Relaxed structures: Pt2Si

Shear strain was applied to Pt2Si between [100] and [001]. The strain is the decrease of the right angle between them, in hundredths of a radian. Only the atoms relaxed in the strained cells.

Pt2Si (I4/mmm), relaxed in RPBE (VASP):
{"group": "I4/mmm", "cell": {"a": 3.987, "c": 6.049}, "sites": [["Pt", "4d", 0, 0.5, 0.25], ["Si", "2a", 0, 0, 0]]}

Pt2Si (I4/mmm), +1.12% shear strain between [100] and [001], relaxed in PBEsol (our DFT code):
{"group": "C2/m", "cell": {"a": 7.085, "b": 3.93, "c": 3.93, "beta": 123.05}, "sites": [["Pt", "4i", 0.25, 0.5, 0.2507], ["Si", "2a", 0, 0, 0]]}

Pt2Si (I4/mmm), +1.12% shear strain between [100] and [001], relaxed in RPBE (VASP):
{"group": "C2/m", "cell": {"a": 7.208, "b": 3.987, "c": 3.987, "beta": 122.94}, "sites": [["Pt", "4i", 0.25, 0.5, 0.2506], ["Si", "2a", 0, 0, 0]]}

Pt2Si (I4/mmm), +1.12% shear strain between [100] and [001], relaxed in r2SCAN (our DFT code):
{"group": "C2/m", "cell": {"a": 7.107, "b": 3.944, "c": 3.944, "beta": 123.06}, "sites": [["Pt", "4i", 0.25, 0.5, 0.2506], ["Si", "2a", 0, 0, 0]]}

Pt2Si (I4/mmm), +2.25% shear strain between [100] and [001], relaxed in PBEsol (our DFT code):
{"group": "C2/m", "cell": {"a": 7.048, "b": 3.93, "c": 3.931, "beta": 122.59}, "sites": [["Pt", "4i", 0.2499, 0.5, 0.2513], ["Si", "2a", 0, 0, 0]]}

Pt2Si (I4/mmm), +2.25% shear strain between [100] and [001], relaxed in RPBE (VASP):
{"group": "C2/m", "cell": {"a": 7.17, "b": 3.987, "c": 3.987, "beta": 122.49}, "sites": [["Pt", "4i", 0.2499, 0.5, 0.2513], ["Si", "2a", 0, 0, 0]]}

Pt2Si (I4/mmm), +2.25% shear strain between [100] and [001], relaxed in r2SCAN (our DFT code):
{"group": "C2/m", "cell": {"a": 7.07, "b": 3.944, "c": 3.944, "beta": 122.61}, "sites": [["Pt", "4i", 0.2499, 0.5, 0.2513], ["Si", "2a", 0, 0, 0]]}

Pt2Si (I4/mmm), +3.38% shear strain between [100] and [001], relaxed in PBEsol (our DFT code):
{"group": "C2/m", "cell": {"a": 7.012, "b": 3.93, "c": 3.931, "beta": 122.14}, "sites": [["Pt", "4i", 0.2498, 0.5, 0.252], ["Si", "2a", 0, 0, 0]]}

Pt2Si (I4/mmm), +3.38% shear strain between [100] and [001], relaxed in RPBE (VASP):
{"group": "C2/m", "cell": {"a": 7.133, "b": 3.987, "c": 3.988, "beta": 122.03}, "sites": [["Pt", "4i", 0.2498, 0.5, 0.2519], ["Si", "2a", 0, 0, 0]]}

Pt2Si (I4/mmm), +3.38% shear strain between [100] and [001], relaxed in r2SCAN (our DFT code):
{"group": "C2/m", "cell": {"a": 7.033, "b": 3.944, "c": 3.944, "beta": 122.16}, "sites": [["Pt", "4i", 0.2498, 0.5, 0.2519], ["Si", "2a", 0, 0, 0]]}

Pt2Si (I4/mmm), +3.38% shear strain between [100] and [001], relaxed in LDA (SIESTA):
{"group": "C2/m", "cell": {"a": 6.998, "b": 3.906, "c": 3.907, "beta": 121.98}, "sites": [["Pt", "4i", 0.2498, 0.5, 0.2523], ["Si", "2a", 0, 0, 0]]}
